Al3In5O12 (Imm2)

Al3In5O12 was derived from Ga2O3 (P63/mmc) by replacing Ga by Al, then replacing 62.5% of the Al by In in an ordered pattern.

We optimised the atoms and lattice with plane-wave HSE06, keeping the symmetry. For comparison we relaxed it with r2SCAN and the machine-learned potential SevenNet-0.

Computing times, on virtual CPUs of a shared AMD EPYC server
Method | k-points | One run
HSE06 | 7×7×7 | 81 s on 16 CPUs
r2SCAN | 7×7×7 | 3.4 min on 1 CPU
r2SCAN+D3(BJ) | 7×7×7 | 1.9 min on 1 CPU
HSEsol | 5×5×5 | 70 s on 6 CPUs
SevenNet-0 | n/a | under 1 s on 1 CPU
One run is the wall time to compute the 20-atom cell from scratch, at fixed geometry with those k-points, plus any analysis of its bands, orbitals and charges, which differs between methods. Semilocal runs correct the energies, forces and stresses of HSEsol for a coarse k-mesh, and a single run's time leaves them out.

A machine-learned potential finds that this structure, once disturbed, distorts and gains at least 12 meV per atom.

Orthorhombic, Imm2 (No. 44), with a = 3.244 Å, b = 24.252 Å, c = 5.914 Å
O 2a (0, 0, 0.957), 2b (0, 1/2, 0.024), 4d (0, 0.2721, 0.018), 4d (0, 0.4152, 0.645), 4d (0, 0.0855, 0.681), 4d (0, 0.3373, 0.380), 4d (0, 0.1615, 0.284)
Al 4d (0, 0.1228, 0.002), 2a (0, 0, 0.666)
In 4d (0, 0.3743, 0.993), 2b (1/2, 0, 0.162), 4d (0, 0.2509, 0.344)

At 0 K, PBEsol in a DFT program finds no imaginary vibration at the zone centre, though SevenNet-0 finds it unstable, with imaginary vibration in a supercell of 40 atoms (down to 117i cm⁻¹).

Band gap (eV): HSE06 gives 2.70, r2SCAN gives 1.71
Formation energy (eV/atom): HSE06 gives −1.960, r2SCAN gives −2.157, SevenNet-0 gives −1.942
Volume per atom (Å³): HSE06 gives 11.63, r2SCAN gives 11.67, SevenNet-0 gives 12.13
Bulk modulus (GPa): SevenNet-0 gives 144
Harmonic-mean electron mass (m_e): r2SCAN gives 0.252
Harmonic-mean hole mass (m_e): r2SCAN gives 2.13

In HSE06 the gap is indirect.